Relaxed structures from a DFT study of interstitial Zn in GeTe (R3m)

They can include metastable forms and reference structures, such as a clean host or a free molecule. Learned potentials proposed many of the starting structures, and made any amorphous part.

A periodic cell (Ge50Te50Zn, charge +1, atomic moments summing to 0.5 μB), relaxed in r2SCAN+rVV10:
101
Lattice="10.4285 -6.0209 -7.205 0 12.0418 -7.205 10.4285 6.0209 7.205" pbc="T T T"
Ge 8.346 7.19 -10.87
Ge 12.481 7.158 -10.869
Ge 10.404 3.558 -10.847
Te 10.406 -1.151 -9.384
Te 12.489 2.454 -9.385
Te 10.399 6.074 -9.373
Te 14.565 6.069 -9.39
Te 4.157 9.688 -9.374
Te 8.327 9.688 -9.377
Te 12.482 9.692 -9.376
Te 16.668 9.713 -9.381
Te 6.244 6.224 -9.308
Te 8.46 2.4 -9.226
Ge 14.5 8.317 -7.418
Ge 12.508 4.745 -7.263
Ge 10.404 8.365 -7.258
Ge 10.429 1.135 -7.216
Ge 8.394 4.721 -7.194
Ge 6.25 8.405 -7.18
Ge 4.191 11.997 -7.216
Ge 8.312 11.995 -7.222
Te 16.667 7.194 -5.995
Te 14.542 10.946 -5.911
Te 18.794 10.948 -5.918
Te 10.425 -3.552 -5.784
Te 6.244 3.639 -5.754
Te 14.598 3.65 -5.81
Te 12.492 7.275 -5.813
Te 2.085 10.905 -5.782
Te 10.399 10.904 -5.783
Te 8.337 0.041 -5.742
Te 12.524 0.039 -5.727
Te 10.451 3.645 -5.725
Te 4.147 7.283 -5.743
Te 8.338 7.281 -5.742
Te 6.246 10.931 -5.712
Ge 16.67 9.626 -4.899
Ge 10.402 -1.262 -3.664
Ge 14.576 -1.249 -3.651
Ge 12.502 2.353 -3.653
Ge 16.677 2.368 -3.675
Ge 6.251 5.881 -3.667
Ge 14.596 5.987 -3.651
Ge 4.155 9.529 -3.663
Ge 8.341 9.526 -3.659
Ge 10.446 13.177 -3.664
Ge 14.582 13.211 -3.66
Ge 6.245 -1.27 -3.647
Ge 4.185 2.342 -3.643
Ge 8.309 2.346 -3.643
Ge 2.077 5.947 -3.65
Ge 10.423 5.95 -3.647
Ge 18.763 5.985 -3.647
Ge 12.517 9.582 -3.637
Ge 6.251 13.201 -3.633
Zn 16.675 9.655 -2.531
Te 6.243 1.247 -2.162
Te 2.061 1.257 -2.161
Te 10.423 1.256 -2.162
Te 14.602 1.277 -2.179
Te 18.738 1.275 -2.177
Te 4.155 4.845 -2.176
Te 8.332 4.848 -2.174
Te 12.513 4.872 -2.18
Te 16.672 4.888 -2.183
Te 6.241 8.419 -2.188
Te 10.424 8.475 -2.17
Te 8.351 12.088 -2.183
Te 12.517 12.092 -2.165
Te 10.429 15.712 -2.172
Te 14.454 8.423 -2.024
Ge 12.343 0.01 -0.169
Ge 16.674 0.041 -0.196
Ge 6.245 10.584 -0.2
Ge 8.423 14.338 -0.213
Ge 14.59 3.563 -0.051
Ge 10.419 10.76 -0.055
Ge 2.091 3.581 -0.019
Ge 6.251 3.553 -0.025
Ge 10.407 3.582 -0.025
Ge 18.767 3.562 -0.048
Ge 4.156 7.137 -0.026
Ge 8.343 7.138 -0.024
Ge 12.497 7.147 -0.007
Ge 16.681 7.12 -0.01
Ge 14.534 10.747 0.014
Ge 12.52 14.388 -0.048
Te 4.162 2.468 1.448
Te 8.329 2.467 1.445
Te 12.488 2.471 1.417
Te 16.672 2.477 1.411
Te 6.242 6.067 1.45
Te 8.313 9.67 1.393
Te 10.417 13.295 1.394
Te 10.388 6.056 1.481
Te 14.578 6.057 1.463
Te 12.465 9.665 1.481
Ge 12.524 4.761 3.54
Ge 8.344 4.771 3.554
Ge 10.424 8.373 3.551
Ge 10.579 6.031 7.035

A periodic cell (Ge50Te50Zn, charge +2), relaxed in r2SCAN+rVV10:
101
Lattice="10.4285 -6.0209 -7.205 0 12.0418 -7.205 10.4285 6.0209 7.205" pbc="T T T"
Ge 10.455 3.598 -10.848
Ge 12.521 7.229 -10.848
Ge 8.349 7.256 -10.834
Te 16.6 9.608 -9.541
Te 10.433 -1.217 -9.38
Te 8.349 2.406 -9.39
Te 12.53 2.4 -9.373
Te 6.26 6.022 -9.391
Te 10.435 6.022 -9.393
Te 14.604 6.01 -9.389
Te 4.183 9.648 -9.389
Te 12.51 9.647 -9.388
Te 8.35 9.663 -9.355
Zn 18.773 10.51 -8.282
Ge 10.402 1.213 -7.254
Ge 14.56 1.222 -7.255
Ge 12.514 4.815 -7.251
Ge 14.591 8.433 -7.276
Ge 8.346 11.975 -7.261
Ge 8.346 4.805 -7.248
Ge 6.252 8.401 -7.244
Ge 10.442 8.4 -7.244
Te 8.346 -0.001 -5.792
Te 12.506 0.018 -5.786
Te 6.268 3.615 -5.787
Te 10.427 3.616 -5.784
Te 14.59 3.606 -5.774
Te 4.164 7.224 -5.792
Te 8.347 7.219 -5.776
Te 12.533 7.223 -5.791
Te 16.662 7.175 -5.782
Te 2.122 10.829 -5.763
Te 6.263 10.82 -5.79
Te 10.433 10.819 -5.79
Te 14.569 10.829 -5.76
Te 10.452 -3.552 -5.746
Te 18.775 10.921 -5.687
Ge 14.5 -1.118 -3.712
Ge 16.659 2.4 -3.653
Ge 6.262 13.153 -3.695
Ge 10.432 13.155 -3.694
Ge 6.275 -1.181 -3.614
Ge 10.422 -1.179 -3.614
Ge 4.197 2.421 -3.632
Ge 8.347 2.419 -3.638
Ge 12.495 2.423 -3.629
Ge 2.103 5.997 -3.615
Ge 6.267 6.006 -3.643
Ge 10.427 6.003 -3.641
Ge 14.593 5.997 -3.611
Ge 18.776 6.003 -3.635
Ge 8.35 9.545 -3.649
Ge 4.177 9.621 -3.637
Ge 12.521 9.619 -3.639
Ge 16.672 9.62 -3.638
Ge 14.601 13.248 -3.644
Te 10.524 15.632 -2.332
Te 2.109 1.217 -2.169
Te 6.268 1.227 -2.163
Te 10.427 1.229 -2.161
Te 14.585 1.219 -2.169
Te 18.779 1.171 -2.239
Te 4.186 4.821 -2.167
Te 8.345 4.816 -2.177
Te 12.511 4.819 -2.158
Te 16.693 4.805 -2.171
Te 6.268 8.41 -2.177
Te 10.431 8.407 -2.179
Te 14.596 8.421 -2.168
Te 8.348 12.024 -2.17
Te 12.519 12.028 -2.182
Ge 18.776 3.618 -0.053
Ge 8.344 7.232 -0.054
Ge 16.725 7.239 -0.054
Ge 12.528 14.449 -0.073
Ge 4.195 0.004 -0.038
Ge 12.502 0.003 -0.038
Ge 0.123 0.105 0.04
Ge 16.57 0.107 0.039
Ge 2.107 3.633 -0.035
Ge 6.254 3.605 -0.036
Ge 10.436 3.605 -0.041
Ge 14.592 3.639 -0.03
Ge 12.567 7.244 -0.049
Ge 6.238 10.774 -0.036
Ge 10.454 10.769 -0.039
Ge 14.613 10.839 -0.042
Ge 8.344 14.072 -0.048
Te 4.179 2.411 1.425
Te 8.346 2.39 1.401
Te 12.515 2.415 1.422
Te 6.248 6.033 1.408
Te 10.445 6.034 1.401
Te 14.623 6.046 1.42
Te 8.346 9.616 1.426
Te 12.535 9.63 1.43
Te 10.456 13.19 1.418
Te 16.675 2.468 1.461
Ge 8.347 4.798 3.256
Ge 12.623 4.901 3.486
Ge 10.468 8.422 3.548

A periodic cell (Ge50Te50Zn), relaxed in r2SCAN+rVV10:
101
Lattice="10.4285 -6.0209 -7.205 0 12.0418 -7.205 10.4285 6.0209 7.205" pbc="T T T"
Ge 10.434 3.605 -10.787
Ge 8.348 7.238 -10.764
Ge 12.504 7.206 -10.828
Te 16.547 9.573 -9.586
Te 10.426 -1.199 -9.365
Te 14.589 5.999 -9.374
Te 4.189 9.639 -9.384
Te 12.494 9.632 -9.385
Te 8.342 2.4 -9.333
Te 12.536 2.385 -9.332
Te 6.239 6.032 -9.318
Te 10.443 6.024 -9.318
Te 8.337 9.695 -9.277
Ge 18.792 10.018 -7.987
Ge 6.291 1.226 -7.234
Ge 10.409 1.224 -7.229
Ge 8.342 4.818 -7.202
Ge 12.5 4.807 -7.219
Ge 16.632 4.789 -7.198
Ge 6.25 8.417 -7.229
Ge 10.436 8.405 -7.231
Ge 14.624 8.413 -7.248
Ge 8.342 12 -7.246
Ge 16.807 12.041 -7.1
Ge 20.73 12.047 -7.115
Te 8.344 0.018 -5.767
Te 12.49 0 -5.773
Te 4.162 7.22 -5.775
Te 12.522 7.216 -5.77
Te 2.037 10.82 -5.77
Te 6.23 10.819 -5.781
Te 10.446 10.813 -5.785
Te 14.635 10.822 -5.767
Te 10.399 -3.575 -5.722
Te 6.262 3.614 -5.748
Te 10.418 3.613 -5.745
Te 14.573 3.595 -5.749
Te 8.337 7.234 -5.742
Te 16.638 7.183 -5.741
Te 18.757 10.968 -5.325
Ge 14.493 -1.141 -3.721
Ge 16.695 2.438 -3.659
Ge 6.22 13.167 -3.715
Ge 10.473 13.155 -3.734
Ge 6.287 -1.205 -3.591
Ge 10.401 -1.212 -3.591
Ge 4.161 2.397 -3.589
Ge 8.334 2.396 -3.597
Ge 12.527 2.387 -3.59
Ge 2.095 6 -3.615
Ge 6.243 6.01 -3.609
Ge 10.43 6.008 -3.613
Ge 14.582 6.003 -3.61
Ge 18.769 6.02 -3.618
Ge 4.159 9.615 -3.626
Ge 8.338 9.582 -3.636
Ge 12.523 9.608 -3.621
Ge 16.693 9.639 -3.582
Ge 14.611 13.234 -3.625
Te 10.584 15.591 -2.409
Te 2.06 1.2 -2.161
Te 14.623 1.197 -2.157
Te 18.776 1.251 -2.247
Te 8.335 4.811 -2.152
Te 16.682 4.821 -2.165
Te 6.251 8.424 -2.162
Te 10.419 8.423 -2.163
Te 12.523 12.018 -2.175
Te 8.345 12.083 -2.207
Te 6.248 1.212 -2.127
Te 10.427 1.206 -2.134
Te 4.172 4.8 -2.135
Te 12.501 4.799 -2.138
Te 14.567 8.405 -2.12
Ge 12.565 7.234 -0.058
Ge 4.13 -0.017 -0.035
Ge 12.548 -0.018 -0.045
Ge 2.064 3.602 -0.023
Ge 6.25 3.596 -0.024
Ge 10.43 3.597 -0.029
Ge 14.623 3.6 -0.034
Ge 18.764 3.632 -0.02
Ge 4.138 7.224 -0.036
Ge 8.343 7.231 -0.033
Ge 10.484 10.809 0
Ge 14.616 10.833 -0.019
Zn 8.344 13.755 -0.006
Ge 12.495 14.426 -0.041
Te 4.142 2.393 1.424
Te 8.336 2.405 1.437
Te 12.536 2.393 1.415
Te 6.253 6.018 1.433
Te 10.428 6.021 1.423
Te 14.624 6.028 1.415
Te 8.343 9.636 1.438
Te 12.54 9.618 1.445
Te 16.701 2.449 1.487
Te 10.478 13.201 1.465
Ge 8.37 4.87 3.393
Ge 12.643 4.894 3.471
Ge 10.419 8.466 3.546

A periodic cell (Ge50Te50Zn, charge +2), relaxed in r2SCAN+rVV10:
101
Lattice="10.4285 -6.0209 -7.205 0 12.0418 -7.205 10.4285 6.0209 7.205" pbc="T T T"
Ge 10.458 3.508 -10.87
Ge 12.555 7.142 -10.84
Ge 8.491 7.166 -10.784
Te 10.458 -1.159 -9.386
Te 8.395 2.412 -9.365
Te 12.54 2.418 -9.397
Te 14.629 5.991 -9.405
Te 8.371 9.701 -9.368
Te 12.524 9.71 -9.359
Te 16.711 9.658 -9.403
Te 6.411 6.046 -9.339
Te 10.519 6.055 -9.323
Te 4.11 9.825 -9.334
Ge 14.642 8.164 -7.37
Ge 8.497 -2.446 -7.327
Ge 8.388 4.706 -7.27
Ge 6.286 8.361 -7.252
Ge 10.452 8.35 -7.259
Ge 8.366 11.986 -7.25
Ge 10.453 1.147 -7.216
Ge 12.533 4.696 -7.244
Ge 4.171 12.066 -7.158
Te 14.618 10.764 -5.997
Te 10.478 -3.551 -5.772
Te 8.362 0.058 -5.764
Te 12.547 0.059 -5.756
Te 10.461 3.642 -5.76
Te 14.625 3.638 -5.758
Te 6.271 3.652 -5.811
Te 12.544 7.247 -5.794
Te 16.714 7.227 -5.796
Te 4.191 7.255 -5.791
Te 8.366 7.263 -5.793
Te 6.283 10.903 -5.759
Te 10.448 10.903 -5.778
Te 18.788 10.872 -5.824
Te 2.101 10.918 -5.736
Zn 15.872 12.509 -4.519
Ge 6.291 -1.254 -3.67
Ge 2.133 5.936 -3.67
Ge 14.614 5.938 -3.658
Ge 4.189 9.472 -3.691
Ge 8.367 9.527 -3.679
Ge 12.54 9.539 -3.724
Ge 6.26 13.082 -3.686
Ge 10.311 13.194 -3.658
Ge 10.445 -1.248 -3.643
Ge 14.6 -1.232 -3.607
Ge 8.341 2.341 -3.645
Ge 12.524 2.345 -3.638
Ge 4.206 2.361 -3.641
Ge 16.692 2.352 -3.632
Ge 6.293 5.939 -3.64
Ge 10.469 5.949 -3.635
Ge 18.781 5.924 -3.64
Ge 16.76 9.479 -3.638
Ge 13.992 13.641 -3.573
Te 2.103 1.298 -2.164
Te 6.277 1.27 -2.16
Te 10.434 1.262 -2.18
Te 14.614 1.277 -2.151
Te 18.793 1.28 -2.166
Te 4.21 4.863 -2.178
Te 8.394 4.855 -2.154
Te 12.544 4.859 -2.171
Te 16.69 4.859 -2.168
Te 6.292 8.442 -2.198
Te 10.479 8.479 -2.208
Te 14.615 8.478 -2.202
Te 8.321 12.055 -2.175
Te 10.412 15.74 -2.165
Te 12.392 12.13 -2.142
Ge 16.766 -0.216 -0.286
Ge 12.486 -0.047 -0.105
Ge 12.535 7.145 -0.076
Ge 8.33 7.161 -0.055
Ge 14.607 10.74 -0.088
Ge 8.367 14.358 -0.056
Ge 2.111 3.591 -0.016
Ge 6.25 3.57 -0.049
Ge 10.336 3.616 -0.035
Ge 14.613 3.59 -0.029
Ge 4.193 7.157 -0.04
Ge 16.702 7.158 -0.044
Ge 6.269 10.729 -0.033
Ge 10.407 10.742 -0.016
Ge 12.514 14.396 -0.014
Ge 10.45 18.003 -0.048
Te 8.338 2.488 1.441
Te 16.768 2.58 1.386
Te 6.273 6.075 1.426
Te 10.438 6.084 1.41
Te 14.618 6.083 1.427
Te 8.354 9.653 1.447
Te 12.529 9.663 1.406
Te 10.443 13.287 1.448
Te 4.193 2.504 1.467
Te 12.519 2.48 1.45
Ge 8.356 4.762 3.546
Ge 12.437 4.892 3.579
Ge 10.45 8.401 3.561

A periodic cell (Ge50Te50Zn, charge +2), relaxed in r2SCAN+rVV10:
101
Lattice="10.4285 -6.0209 -7.205 0 12.0418 -7.205 10.4285 6.0209 7.205" pbc="T T T"
Ge 10.435 3.568 -10.867
Ge 8.359 7.203 -10.881
Ge 12.489 7.159 -10.886
Te 10.402 -1.141 -9.392
Te 12.502 2.453 -9.382
Te 10.407 6.084 -9.386
Te 14.567 6.082 -9.388
Te 4.167 9.7 -9.383
Te 8.332 9.696 -9.39
Te 12.492 9.686 -9.388
Te 16.666 9.712 -9.388
Te 8.457 2.424 -9.294
Te 6.245 6.267 -9.317
Ge 14.501 8.307 -7.421
Ge 12.512 4.742 -7.279
Ge 10.408 8.364 -7.283
Ge 10.434 1.126 -7.236
Ge 8.401 4.755 -7.202
Ge 6.254 8.431 -7.172
Ge 4.215 12.014 -7.232
Ge 8.293 12.009 -7.237
Te 16.67 7.218 -5.989
Te 14.533 10.948 -5.89
Te 18.814 10.947 -5.897
Te 10.437 -3.561 -5.811
Te 8.339 0.03 -5.773
Te 12.521 0.045 -5.751
Te 6.254 3.645 -5.758
Te 14.607 3.642 -5.836
Te 10.443 3.655 -5.75
Te 12.487 7.279 -5.823
Te 2.11 10.917 -5.811
Te 10.383 10.917 -5.817
Te 4.15 7.3 -5.743
Te 8.34 7.3 -5.745
Te 6.249 10.937 -5.714
Ge 16.672 9.656 -4.917
Ge 6.255 -1.253 -3.665
Ge 10.417 -1.278 -3.676
Ge 14.593 -1.252 -3.666
Ge 4.204 2.351 -3.668
Ge 8.303 2.355 -3.663
Ge 12.528 2.365 -3.661
Ge 16.686 2.366 -3.691
Ge 2.087 5.941 -3.662
Ge 6.259 5.851 -3.698
Ge 10.429 5.945 -3.662
Ge 14.602 5.983 -3.676
Ge 18.763 5.986 -3.673
Ge 4.162 9.527 -3.661
Ge 8.347 9.524 -3.657
Ge 12.502 9.597 -3.656
Ge 10.452 13.182 -3.676
Ge 14.575 13.23 -3.673
Ge 6.255 13.213 -3.629
Zn 16.676 9.726 -2.523
Te 2.06 1.264 -2.18
Te 6.249 1.256 -2.182
Te 10.436 1.261 -2.181
Te 14.608 1.274 -2.194
Te 18.743 1.27 -2.189
Te 4.161 4.836 -2.196
Te 8.334 4.835 -2.195
Te 12.52 4.876 -2.191
Te 16.675 4.896 -2.197
Te 6.248 8.41 -2.198
Te 10.42 8.475 -2.172
Te 8.356 12.099 -2.183
Te 12.52 12.106 -2.175
Te 10.425 15.712 -2.185
Te 14.463 8.444 -2.091
Ge 6.25 10.555 -0.255
Ge 0.22 0.021 -0.227
Ge 12.277 0.031 -0.229
Ge 8.438 14.329 -0.219
Ge 16.685 0.034 -0.149
Ge 14.596 3.556 -0.072
Ge 18.777 3.553 -0.078
Ge 10.425 10.759 -0.071
Ge 12.531 14.394 -0.071
Ge 2.104 3.594 -0.034
Ge 6.253 3.565 -0.023
Ge 10.405 3.589 -0.035
Ge 4.162 7.131 -0.042
Ge 8.346 7.131 -0.038
Ge 12.501 7.141 -0.018
Ge 16.686 7.099 -0.03
Ge 14.545 10.773 0.018
Te 4.164 2.477 1.444
Te 8.329 2.473 1.443
Te 12.485 2.465 1.396
Te 16.678 2.483 1.403
Te 14.587 6.049 1.444
Te 6.245 6.067 1.446
Te 8.312 9.667 1.366
Te 10.432 13.3 1.381
Te 10.397 6.06 1.464
Te 12.482 9.673 1.462
Ge 8.333 4.766 3.543
Ge 12.527 4.751 3.537
Ge 10.412 8.392 3.547

A periodic cell (Ge50Te50Zn, charge +2), relaxed in r2SCAN+rVV10:
101
Lattice="10.4285 -6.0209 -7.205 0 12.0418 -7.205 10.4285 6.0209 7.205" pbc="T T T"
Ge 10.43 3.559 -10.919
Ge 12.507 7.189 -10.842
Ge 8.4 7.348 -10.765
Te 10.437 -1.159 -9.367
Te 8.374 2.38 -9.394
Te 12.48 2.463 -9.402
Te 10.422 6.1 -9.355
Te 14.578 6.071 -9.375
Te 12.497 9.724 -9.356
Te 16.674 9.712 -9.372
Te 6.245 6.319 -9.25
Te 4.144 9.777 -9.325
Te 8.349 9.775 -9.331
Ge 12.501 4.742 -7.27
Ge 8.34 4.759 -7.263
Ge 14.57 8.32 -7.296
Ge 10.423 8.373 -7.259
Ge 10.415 1.125 -7.239
Ge 6.253 8.492 -7.164
Ge 4.18 12.054 -7.186
Ge 8.322 12.055 -7.185
Te 14.5 10.897 -5.913
Te 18.83 10.902 -5.91
Te 10.421 -3.527 -5.765
Te 8.319 0.056 -5.767
Te 12.494 0.064 -5.772
Te 14.583 3.626 -5.805
Te 6.246 3.665 -5.786
Te 10.409 3.669 -5.782
Te 16.673 7.185 -5.812
Te 4.159 7.296 -5.771
Te 8.332 7.296 -5.765
Te 12.492 7.28 -5.775
Te 2.085 10.933 -5.759
Te 10.404 10.931 -5.761
Te 6.244 10.968 -5.69
Zn 16.653 11.235 -4.42
Ge 16.682 2.37 -3.661
Ge 6.249 5.899 -3.677
Ge 14.554 5.87 -3.671
Ge 18.805 5.873 -3.675
Ge 2.088 5.952 -3.663
Ge 10.417 5.954 -3.66
Ge 16.674 8.954 -3.678
Ge 4.152 9.55 -3.658
Ge 8.348 9.552 -3.658
Ge 12.497 9.586 -3.703
Ge 6.253 -1.241 -3.646
Ge 10.439 -1.216 -3.633
Ge 14.591 -1.238 -3.629
Ge 4.186 2.352 -3.647
Ge 8.314 2.352 -3.65
Ge 12.493 2.365 -3.645
Ge 6.255 13.171 -3.625
Ge 10.428 13.202 -3.638
Ge 14.541 13.368 -3.543
Te 2.08 1.276 -2.162
Te 6.245 1.265 -2.169
Te 10.409 1.279 -2.161
Te 14.588 1.292 -2.175
Te 18.759 1.288 -2.172
Te 4.16 4.861 -2.179
Te 8.325 4.861 -2.183
Te 12.479 4.86 -2.164
Te 16.671 4.865 -2.183
Te 14.539 8.401 -2.185
Te 6.243 8.45 -2.19
Te 10.433 8.486 -2.192
Te 8.342 12.09 -2.167
Te 10.42 15.737 -2.158
Te 12.498 12.125 -2.138
Ge 16.679 -0.051 -0.202
Ge 0.116 0.057 -0.109
Ge 12.38 0.062 -0.108
Ge 14.602 3.562 -0.05
Ge 4.166 7.136 -0.063
Ge 8.341 7.131 -0.064
Ge 6.257 10.607 -0.124
Ge 10.441 10.754 -0.066
Ge 14.593 10.775 -0.062
Ge 8.359 14.343 -0.091
Ge 2.089 3.586 -0.02
Ge 6.251 3.576 -0.026
Ge 10.415 3.591 -0.023
Ge 18.755 3.558 -0.045
Ge 12.517 7.144 -0.022
Ge 16.683 7.144 -0.039
Ge 12.51 14.398 -0.047
Te 12.491 2.498 1.434
Te 16.67 2.467 1.427
Te 6.245 6.079 1.423
Te 10.42 6.085 1.437
Te 14.601 6.076 1.439
Te 8.341 9.643 1.4
Te 12.513 9.681 1.429
Te 10.422 13.298 1.428
Te 4.162 2.51 1.467
Te 8.328 2.511 1.469
Ge 8.346 4.78 3.571
Ge 12.498 4.795 3.571
Ge 10.44 8.388 3.562

A periodic cell (Ge25Te25Zn), relaxed in r2SCAN+rVV10:
51
Lattice="0 0 -10.8076 10.4285 6.0209 -3.6025 0 -12.0418 -3.6025" pbc="T T T"
Ge 8.298 -4.877 -14.599
Te 6.276 -6.074 -13.057
Te 0.057 -9.68 -13.007
Te 2.105 -5.953 -12.974
Te 4.505 -2.559 -12.962
Te 8.426 -2.425 -13.03
Te 8.374 4.756 -12.989
Te 6.173 1.11 -12.897
Ge 0.002 -7.28 -10.965
Ge 4.12 -7.267 -10.985
Ge 10.383 -3.68 -10.957
Ge 4.278 -0.003 -10.999
Ge 6.288 -3.687 -10.916
Ge 2.055 -3.628 -10.866
Ge 8.318 -0.06 -10.935
Ge 6.238 3.545 -10.931
Te 2.129 -8.425 -9.416
Te 8.456 -4.91 -9.373
Te 0.01 -4.845 -9.389
Te 4.21 -4.827 -9.396
Te 6.287 -1.257 -9.381
Te 4.18 2.384 -9.381
Te 8.336 2.352 -9.362
Te 2.099 -1.251 -9.183
Ge 2.059 -6.122 -7.406
Ge 6.266 -6.066 -7.352
Ge 8.334 -2.515 -7.37
Ge 0.111 -2.406 -7.439
Ge 10.333 1.08 -7.396
Ge 6.362 1.209 -7.447
Ge 8.242 4.717 -7.395
Ge 4.167 -2.483 -7.331
Ge 2.073 1.139 -7.324
Te 0.002 -7.258 -5.86
Te 2.175 -10.518 -5.79
Te 4.25 -7.213 -5.818
Te 2.106 -3.669 -5.793
Te 6.327 -3.657 -5.805
Te 8.355 -0.092 -5.842
Te 0.006 -0.04 -5.788
Te 10.05 3.333 -5.77
Te 6.233 3.593 -5.848
Te 4.198 -0.038 -5.75
Zn 2.113 -1.262 -4.467
Ge 8.312 2.338 -3.774
Ge 4.21 2.415 -3.775
Ge 2.082 -8.439 -3.709
Ge 4.135 -4.896 -3.745
Ge 6.308 -1.26 -3.743
Ge 2.042 -1.242 -2.021
Ge 0.034 -0.121 -0.063

A periodic cell (Ge25Te25Zn), relaxed in r2SCAN+rVV10:
51
Lattice="0 0 -10.8076 10.4285 6.0209 -3.6025 0 -12.0418 -3.6025" pbc="T T T"
Ge 10.353 -6.05 -17.91
Ge 8.286 -4.822 -14.462
Ge 10.398 -1.215 -14.446
Te 4.269 -2.412 -13.107
Te 6.235 -6.029 -12.955
Te 8.332 -2.389 -12.964
Te 6.228 1.193 -12.958
Te 0.001 -9.62 -12.923
Te 2.074 -5.997 -12.937
Te 10.371 -6.03 -12.902
Te 10.357 1.182 -12.876
Te 8.287 4.772 -12.878
Zn 2.198 -1.174 -11.725
Ge 4.347 0.104 -11.029
Ge 8.335 -7.227 -10.915
Ge 6.231 -3.621 -10.872
Ge 10.351 -3.619 -10.904
Ge 10.402 3.603 -10.852
Ge 4.141 -7.247 -10.849
Ge 8.312 0.011 -10.833
Ge 6.245 3.583 -10.837
Ge 2.023 -3.682 -10.71
Te 2.077 -8.413 -9.33
Te 6.253 -8.427 -9.336
Te 4.179 -4.815 -9.319
Te 8.349 -4.824 -9.339
Te 6.187 -1.207 -9.347
Te 10.405 -1.209 -9.35
Te 4.126 2.358 -9.346
Te 8.24 2.358 -9.21
Te 1.876 -1.315 -8.93
Ge 6.336 1.251 -7.351
Ge 2.048 -6.06 -7.26
Ge 4.138 -2.42 -7.253
Ge 2.055 1.185 -7.25
Ge 10.419 1.208 -7.313
Ge 6.236 -6.047 -7.243
Ge 8.316 -2.423 -7.248
Te 2.121 -10.753 -5.884
Te 4.175 -7.238 -5.76
Te 10.37 3.59 -5.769
Te 2.043 -3.65 -5.699
Te 6.265 -3.618 -5.732
Te 4.155 -0.004 -5.718
Te 8.336 0.004 -5.738
Ge 2.205 -1.129 -3.954
Ge 6.315 -1.153 -3.794
Ge 4.234 2.432 -3.786
Ge 2.062 -8.445 -3.664
Ge 4.124 -4.883 -3.703
Ge 8.36 2.42 -3.733

A periodic cell (Ge25Te25Zn), relaxed in r2SCAN+rVV10:
51
Lattice="0 0 -10.8076 10.4285 6.0209 -3.6025 0 -12.0418 -3.6025" pbc="T T T"
Te 8.311 -7.237 -16.492
Te 10.407 -3.6 -16.481
Ge 8.453 -4.765 -14.683
Ge 6.28 -8.381 -14.479
Te 8.36 -2.355 -12.993
Te 4.189 -9.595 -12.922
Te 2.07 -6.008 -12.884
Te 6.23 -6 -12.915
Te 4.159 -2.396 -12.905
Te 6.25 1.224 -12.915
Zn 8.713 -4.887 -11.584
Ge 0.044 -7.225 -10.918
Ge 4.213 -7.196 -10.912
Ge 10.409 3.521 -10.894
Ge 2.076 -3.636 -10.825
Ge 4.173 0.003 -10.828
Ge 8.328 -0.025 -10.837
Ge 6.212 -3.642 -10.691
Te 2.082 -8.421 -9.327
Te 0.005 -4.824 -9.335
Te 4.108 -4.832 -9.265
Te 2.104 -1.184 -9.318
Te 6.258 -1.164 -9.291
Te 10.393 -1.231 -9.298
Te 8.346 2.459 -9.298
Te 6.187 -8.426 -9.234
Te 8.107 -4.883 -8.891
Ge 0.26 -9.463 -7.366
Ge 2.194 1.26 -7.384
Ge 4.174 -9.609 -7.202
Ge 2.09 -6.044 -7.191
Ge 6.217 -6.026 -7.209
Ge 10.416 -6.021 -7.219
Ge 4.137 -2.419 -7.213
Ge 8.311 -2.446 -7.204
Ge 6.249 1.193 -7.199
Ge 10.402 1.195 -7.183
Ge 8.272 4.703 -7.13
Te 0.144 -0.025 -5.932
Te 2.048 -10.813 -5.712
Te 2.08 -3.613 -5.709
Te 4.179 0.031 -5.721
Te 8.328 0.036 -5.671
Te 10.426 3.649 -5.696
Te 4.072 -7.259 -5.561
Te 6.194 -3.612 -5.643
Ge 2.17 -8.385 -3.689
Ge 4.169 -4.819 -3.653
Ge 2.072 -1.197 -3.642
Ge 6.199 -1.215 -3.635
Ge 8.327 2.371 -3.636

A periodic cell (Ge25Te25Zn, charge +1, atomic moments summing to 0.6 μB), relaxed in r2SCAN+rVV10:
51
Lattice="0 0 -10.8076 10.4285 6.0209 -3.6025 0 -12.0418 -3.6025" pbc="T T T"
Te 8.376 -7.2 -16.494
Ge 8.312 -4.817 -14.426
Ge 2.17 -8.442 -14.347
Te 2.091 -6.022 -12.85
Te 6.257 -6.016 -12.905
Te 4.147 -2.396 -12.909
Te 8.361 -2.38 -12.918
Te 6.269 1.243 -12.918
Te 0.17 -9.684 -12.78
Ge 0.047 -7.21 -10.863
Ge 4.205 -7.195 -10.859
Ge 6.265 -3.582 -10.941
Ge 4.065 0.046 -10.899
Ge 8.328 0.007 -10.949
Ge 2.09 -3.64 -10.84
Ge 0.04 -0.104 -10.794
Ge 6.268 3.6 -10.839
Ge 10.408 3.571 -10.85
Te 8.342 -4.859 -9.475
Te 6.25 -1.142 -9.426
Te 2.14 -8.413 -9.307
Te 6.3 -8.4 -9.313
Te 0.034 -4.795 -9.306
Te 4.217 -4.786 -9.316
Te 2.138 -1.205 -9.308
Te 4.25 2.418 -9.287
Te 8.378 2.401 -9.34
Zn 9.647 -3.115 -7.958
Ge 0.013 -9.636 -7.423
Ge 2.209 -5.998 -7.371
Ge 8.363 4.702 -7.312
Ge 4.15 -9.626 -7.247
Ge 6.248 -6.03 -7.228
Ge 4.114 -2.433 -7.166
Ge 7.643 -2.038 -7.165
Ge 2.132 1.15 -7.216
Ge 6.23 1.238 -7.191
Te 2.099 -10.818 -5.751
Te 0.057 -7.133 -5.837
Te 4.211 -7.2 -5.726
Te 2.092 -3.614 -5.711
Te 0.026 0.006 -5.737
Te 4.229 0.013 -5.656
Te 6.143 -3.647 -5.568
Te 8.367 0.082 -5.632
Ge -0.001 -4.862 -3.632
Ge 4.139 -4.827 -3.63
Ge 2.048 -1.222 -3.649
Ge 6.179 -1.206 -3.603
Ge 8.304 2.442 -3.604
Te 0.034 -2.409 -2.114
